Computed properties of NaMgTlF4 (I4mm)

This crystal was built from KMgTlF4 (I4mm) by replacing K by Na.

Method
Our DFT code relaxed the cell in r2SCAN, with our DFT code's soft PAW datasets, plane waves to 500 eV, Gaussian smearing of 0.02 eV. That geometry also served for the hybrid HSE06 (our DFT code). A copy was also relaxed with PBEsol (our DFT code).

Computing times, on virtual CPUs of a shared AMD EPYC server
Method | k-points | One run
r2SCAN (our DFT code) | 6×6×6 | 25 s on 1 CPU
PBEsol (our DFT code) | 6×6×6 | 17 s on 1 CPU
mBEEF (VASP) | 6×6×6 | not given
rSCAN (GPAW) | 6×6×6 | not given
B3PW91 (VASP) | 4×4×4 | not given
HSE06 (our DFT code) | 4×4×4 | 39 s on 1 CPU
RPA@r2SCAN (VASP) | n/a | not given
HSE06+BSE (VASP) | 7×7×7 | not given
One run is the wall time to compute the 7-atom cell from scratch, at fixed geometry with those k-points, plus any analysis of its bands, orbitals and charges, which differs between methods. The time of a method with +BSE in its name includes its semilocal bands and screening, but not the run whose gap it borrows. The RPA's time for a cell covers about twenty starts of its program, on the primitive cell and several k-meshes, which count as one run.

A machine-learned potential finds that this structure, once disturbed, distorts and gains at least 11 meV per atom. Spin-orbit coupling is left out of the properties listed below, though the crystal holds Tl.

Structure
The crystal is tetragonal (I4mm). Its primitive cell in extended XYZ format, in Å:
7
Lattice="0 -3.9255 0 -3.9255 0 0 1.9628 -1.9628 -6.8512" pbc="T T T"
F -1.963 -1.963 -0.055
F 0 -3.926 -2.928
F -1.963 -3.926 -5.026
F 0 -1.963 -5.026
Mg 0 -3.926 -4.912
Na -1.963 -1.963 -6.445
Tl -1.963 -1.963 -2.622

Properties
Band gap (eV): r2SCAN gives 4.12, HSE06 gives 4.79, PBEsol gives 3.62
Formation energy (eV/atom): r2SCAN gives −2.978, PBEsol gives −2.728
Volume per atom (Å³): r2SCAN gives 15.08, PBEsol gives 14.91
Harmonic-mean electron mass (m_e): r2SCAN gives 0.563, PBEsol gives 0.547
Harmonic-mean hole mass (m_e): r2SCAN gives 1.04, PBEsol gives 0.98

In r2SCAN the gap is direct; the valence edge is mainly Tl s and F p; the conduction edge is mainly Tl p. LDA in the program Quantum ESPRESSO disagrees on the volume per atom, giving 13.83 Å³. Excitons were added by the Bethe-Salpeter equation (HSE06+BSE, in VASP), on PBEsol bands moved rigidly to the gap of HSE06. In tests, such excitons' binding energies lay up to 35% above those of published calculations. The ions are held still. In a polar crystal their screening weakens the real binding, at times severalfold if it is well under 1 eV. The equation's k-mesh and limited bands can put its refractive index 5% off, or 10% near the absorption edge. HSE06's gap is often 1 to 3 eV too narrow in a wide-gap crystal, and about 1 eV in a thin film, which puts the excitons too low by as much, and an index up to 15% too high. In HSE06+BSE, the lowest direct exciton's binding energy is 0.97 eV, the lowest bright exciton's energy is 3.83 eV and the mean refractive index at 589 nm is 1.83. The binding energy counts from the smallest direct gap, and that exciton is bright.

Stability
At 0 K, r2SCAN finds no imaginary vibration at the zone centre, though PBEsol finds a vibration that is very soft or unstable. The RPA's numerical error is about 5 meV per atom in a crystal with a clear gap and 15 in one without, or at times three times that, so it doesn't resolve smaller differences. In RPA@r2SCAN (VASP), at the r2SCAN geometry, this crystal's formation energy from the elements is −2.955 eV/atom.